Relaxed structures: Ti2PSb

In Ti2PSb, every Sb atom was replaced by Sn or Bi. Each began in the structure of Ti2PSb, and the atoms and the lattice relaxed within its symmetry.

Ti2PSb (P63/mmc), relaxed in LDA (GPAW):
{"group": "P6_3/mmc", "cell": {"a": 3.567, "c": 12.353}, "sites": [["P", "2a", 0, 0, 0], ["Sb", "2c", "1/3", "2/3", 0.25], ["Ti", "4f", "1/3", "2/3", 0.6009]]}

Ti2PSb (P63/mmc), relaxed in vdW-DF2 (VASP):
{"group": "P6_3/mmc", "cell": {"a": 3.751, "c": 12.856}, "sites": [["P", "2a", 0, 0, 0], ["Sb", "2c", "1/3", "2/3", 0.25], ["Ti", "4f", "1/3", "2/3", 0.5996]]}

Ti2PSb (P63/mmc), relaxed in MS2 (VASP):
{"group": "P6_3/mmc", "cell": {"a": 3.617, "c": 12.511}, "sites": [["P", "2a", 0, 0, 0], ["Sb", "2c", "1/3", "2/3", 0.25], ["Ti", "4f", "1/3", "2/3", 0.6018]]}

Ti2PSn (P63/mmc), relaxed in LDA (GPAW):
{"group": "P6_3/mmc", "cell": {"a": 3.422, "c": 13.443}, "sites": [["P", "2a", 0, 0, 0], ["Sn", "2c", "1/3", "2/3", 0.25], ["Ti", "4f", "1/3", "2/3", 0.5973]]}

Ti2PSn (P63/mmc), relaxed in vdW-DF2 (VASP):
{"group": "P6_3/mmc", "cell": {"a": 3.618, "c": 13.806}, "sites": [["P", "2a", 0, 0, 0], ["Sn", "2c", "1/3", "2/3", 0.25], ["Ti", "4f", "1/3", "2/3", 0.5961]]}

Ti2PSn (P63/mmc), relaxed in MS2 (VASP):
{"group": "P6_3/mmc", "cell": {"a": 3.483, "c": 13.554}, "sites": [["P", "2a", 0, 0, 0], ["Sn", "2c", "1/3", "2/3", 0.25], ["Ti", "4f", "1/3", "2/3", 0.5983]]}

Ti2PBi (P63/mmc), relaxed in PBEsol (VASP):
{"group": "P6_3/mmc", "cell": {"a": 3.631, "c": 12.797}, "sites": [["Bi", "2c", "1/3", "2/3", 0.25], ["P", "2a", 0, 0, 0], ["Ti", "4f", "1/3", "2/3", 0.5951]]}

Ti2PBi (P63/mmc), relaxed in LDA (GPAW):
{"group": "P6_3/mmc", "cell": {"a": 3.601, "c": 12.669}, "sites": [["Bi", "2c", "1/3", "2/3", 0.25], ["P", "2a", 0, 0, 0], ["Ti", "4f", "1/3", "2/3", 0.5957]]}

Ti2PBi (P63/mmc), relaxed in vdW-DF2 (VASP):
{"group": "P6_3/mmc", "cell": {"a": 3.789, "c": 13.221}, "sites": [["Bi", "2c", "1/3", "2/3", 0.25], ["P", "2a", 0, 0, 0], ["Ti", "4f", "1/3", "2/3", 0.5931]]}

Ti2PBi (P63/mmc), relaxed in MS2 (VASP):
{"group": "P6_3/mmc", "cell": {"a": 3.659, "c": 12.749}, "sites": [["Bi", "2c", "1/3", "2/3", 0.25], ["P", "2a", 0, 0, 0], ["Ti", "4f", "1/3", "2/3", 0.5965]]}

Ti2PBi (P63/mmc), held on the lattice of Ti2PSb, relaxed in r2SCAN (our DFT code):
{"group": "P6_3/mmc", "cell": {"a": 3.641, "c": 12.553}, "sites": [["Bi", "2c", "1/3", "2/3", 0.25], ["P", "2a", 0, 0, 0], ["Ti", "4f", "1/3", "2/3", 0.5962]]}

Ti2PBi (P63/mmc), held on the lattice of Ti2PSb, relaxed in PBEsol (VASP):
{"group": "P6_3/mmc", "cell": {"a": 3.596, "c": 12.479}, "sites": [["Bi", "2c", "1/3", "2/3", 0.25], ["P", "2a", 0, 0, 0], ["Ti", "4f", "1/3", "2/3", 0.5962]]}

Ti2PBi (P63/mmc), held on the lattice of Ti2PSb, relaxed in LDA (GPAW):
{"group": "P6_3/mmc", "cell": {"a": 3.567, "c": 12.352}, "sites": [["Bi", "2c", "1/3", "2/3", 0.25], ["P", "2a", 0, 0, 0], ["Ti", "4f", "1/3", "2/3", 0.5966]]}

Ti2PBi (P63/mmc), held on the lattice of Ti2PSb, relaxed in vdW-DF2 (VASP):
{"group": "P6_3/mmc", "cell": {"a": 3.751, "c": 12.856}, "sites": [["Bi", "2c", "1/3", "2/3", 0.25], ["P", "2a", 0, 0, 0], ["Ti", "4f", "1/3", "2/3", 0.5943]]}

Ti2PBi (P63/mmc), held on the lattice of Ti2PSb, relaxed in MS2 (VASP):
{"group": "P6_3/mmc", "cell": {"a": 3.617, "c": 12.507}, "sites": [["Bi", "2c", "1/3", "2/3", 0.25], ["P", "2a", 0, 0, 0], ["Ti", "4f", "1/3", "2/3", 0.597]]}
